CsCuAs (C2/m)

The starting structure is a calculated one from the Alexandria database (agm003604427).

Our DFT code relaxed the cell in r2SCAN, with our DFT code's soft PAW datasets, plane waves to 500 eV, Gaussian smearing of 0.1 eV. A copy was also relaxed with the hybrid HSE06 (our DFT code) and PBEsol (our DFT code).

Computing times, on virtual CPUs of a shared AMD EPYC server
Method | k-points | One run
r2SCAN (our DFT code) | 10×10×6 | 2.5 min on 1 CPU
r2SCAN (VASP) | 10×10×6 | not given
PBEsol (our DFT code) | 10×10×6 | 91 s on 1 CPU
r2SCAN+D3(BJ) (our DFT code) | 10×10×6 | 94 s on 1 CPU
HSE06 (our DFT code) | 8×8×5 | 55 s on 8 CPUs
HSE12s (our DFT code) | 8×8×5 | 58 s on 8 CPUs
One run is the wall time to compute the 6-atom cell from scratch, at fixed geometry with those k-points, plus any analysis of its bands, orbitals and charges, which differs between methods.

HSE06 tends to make a metal's bands too wide and its moments too large, so a GGA is often nearer to measurement. The density of states is a broadened average over interpolated bands, and can be 20% or more from the value at the Fermi level itself. The k-mesh alone can make changes of about 3% in the density of states, so its trend here is hardly resolved.

The crystal is monoclinic (C2/m). Its primitive cell in JSON:
{"lattice_angstrom": [[2.0842, 2.1507, 6.7066], [-2.0842, 2.1507, 6.7066], [0.0, -6.7495, -0.0184]], "species": ["Cu", "Cu", "As", "As", "Cs", "Cs"], "fractional": [[0.2105, 0.2105, 0.9047], [0.7895, 0.7895, 0.0953], [0.3606, 0.3606, 0.192], [0.6394, 0.6394, 0.808], [0.0953, 0.0953, 0.3033], [0.9047, 0.9047, 0.6967]]}

Formation energy (eV/atom): r2SCAN gives −0.385, HSE06 gives −0.313, PBEsol gives −0.257
Volume per atom (Å³): r2SCAN gives 31.42, HSE06 gives 32.12, PBEsol gives 29.97
Bulk modulus (GPa): PBEsol gives 23
Density of states at E_F (states/eV per atom): r2SCAN gives 0.62, HSE06 gives 0.28, PBEsol gives 0.68
Shear modulus (GPa): PBEsol gives 11
Debye temperature from elasticity (K): PBEsol gives 162

It has no band gap in r2SCAN. It has none in HSE06 or HSE12s either.

At 0 K, PBEsol finds no imaginary vibration at the zone centre.